Relaxed structures: BiSb3Se3Te3

One point defect at a time was put into BiSb3Se3Te3: Se vacancy (site 3 of 3); Sb vacancy (site 1 of 3); Bi-on-Sb antisite (site 2 of 3). The perfect cell has 30 atoms. Its lattice was held, and the atoms relaxed.

BiSb3Se3Te3 (Cm), relaxed in PBE+D3(BJ) (VASP):
{"group": "Cm", "cell": {"a": 7.232, "b": 4.176, "c": 19.465, "beta": 97.11}, "sites": [["Bi", "2a", 0.2978, 0.5, 0.3942], ["Sb", "2a", 0.1962, 0.5, 0.091], ["Sb", "2a", 0.2032, 0, 0.6091], ["Sb", "2a", 0.3028, 0, 0.9064], ["Se", "2a", 0.11, 0.5, 0.8291], ["Se", "2a", 0.3891, 0, 0.1681], ["Se", "2a", 0.4996, 0.5, 0.9986], ["Te", "2a", 0.0017, 0.5, 0.505], ["Te", "2a", 0.0989, 0, 0.2988], ["Te", "2a", 0.4005, 0.5, 0.6997]]}

A neutral Se vacancy (site 3 of 3) in BiSb3Se3Te3 (Cm), 30-atom cell, relaxed in PBE+D3(BJ) (VASP):
29
Lattice="0 7.2322 0 6.2633 3.6161 0 -2.0878 -1.2054 -19.3153" pbc="T T T"
Se -0.006 2.376 -19.269
Se 4.142 2.423 -19.269
Sb -0.093 0.01 -17.645
Sb 2.05 3.53 -17.645
Sb 4.238 7.268 -17.594
Se 2.076 1.35 -16.109
Se -0.137 4.742 -16.077
Se 4.295 4.739 -16.109
Te 0.025 2.423 -13.551
Te 4.199 2.426 -13.551
Te 2.122 6.047 -13.604
Bi 0.025 0.015 -11.73
Bi 2.113 3.63 -11.73
Bi 4.203 7.248 -11.712
Te 2.118 1.232 -9.581
Te 0.029 4.839 -9.573
Te 4.213 4.834 -9.581
Sb 0.021 2.434 -7.571
Sb 2.123 6.047 -7.581
Sb 4.206 9.65 -7.571
Te 2.122 3.638 -5.813
Te 4.206 7.25 -5.828
Te 0.036 7.251 -5.813
Se -0.008 4.817 -3.272
Se 4.158 4.876 -3.22
Se 2.126 8.396 -3.22
Sb 2.246 6.118 -1.814
Sb 5.804 6.272 -1.664
Sb 4.158 9.122 -1.664

A neutral Sb vacancy (site 1 of 3) in BiSb3Se3Te3 (Cm), 30-atom cell, spin-polarized, relaxed in PBE+D3(BJ) (VASP):
29
Lattice="0 7.2322 0 6.2633 3.6161 0 -2.0878 -1.2054 -19.3153" pbc="T T T"
Se -2.084 -1.203 -19.282
Se 0.022 2.424 -19.296
Se 2.11 6.04 -19.296
Sb -0.001 -0.001 -17.612
Sb 2.104 3.648 -17.628
Sb 4.211 7.23 -17.628
Se 2.117 1.222 -16.074
Se 0.023 4.824 -16.043
Se 4.189 4.84 -16.043
Te -0.001 2.403 -13.602
Te 4.182 2.415 -13.649
Te 2.08 6.03 -13.602
Bi 2.106 3.607 -11.776
Bi 4.177 7.253 -11.776
Bi -0.012 -0.007 -11.736
Te 2.067 1.193 -9.528
Te -0.002 4.804 -9.522
Te 4.16 4.828 -9.522
Sb -0.013 2.405 -7.496
Sb 4.171 2.408 -7.498
Sb 2.076 6.018 -7.496
Te -0.039 -0.022 -5.706
Te 2.1 3.588 -5.735
Te 4.158 7.257 -5.735
Se 1.865 1.077 -3.343
Se 0.167 4.73 -3.278
Se 4.18 5.012 -3.278
Sb -0.006 2.415 -1.86
Sb 2.088 6.02 -1.86

A neutral Bi-on-Sb antisite (site 2 of 3) in BiSb3Se3Te3 (Cm), 30-atom cell, relaxed in PBE+D3(BJ) (VASP):
30
Lattice="0 7.2322 0 6.2633 3.6161 0 -2.0878 -1.2054 -19.3153" pbc="T T T"
Sb 0.004 0.002 -17.559
Sb 2.091 3.619 -17.559
Bi 4.179 7.234 -17.542
Se 2.009 1.251 -16.045
Se 4.175 4.731 -16.045
Se 0.082 4.869 -16.044
Te -0.013 2.423 -13.527
Te 2.109 6.039 -13.526
Te 4.18 9.626 -13.527
Bi 0.001 0.001 -11.698
Bi 2.09 3.617 -11.698
Bi 4.178 7.234 -11.664
Te 2.082 1.208 -9.55
Te 0.006 4.825 -9.552
Te 4.175 4.815 -9.55
Sb -0.002 2.411 -7.544
Sb 2.087 6.026 -7.546
Sb 4.175 9.641 -7.544
Te -0.003 -0.001 -5.797
Te 2.085 3.614 -5.797
Te 4.171 7.229 -5.795
Se 2.085 1.205 -3.322
Se -0.002 4.82 -3.325
Se 4.174 4.819 -3.322
Sb -0.004 2.414 -1.833
Sb 2.078 6.021 -1.835
Sb 4.177 9.638 -1.833
Se 0 0 -0.059
Se 2.088 3.616 -0.059
Se 4.176 7.232 -0.056
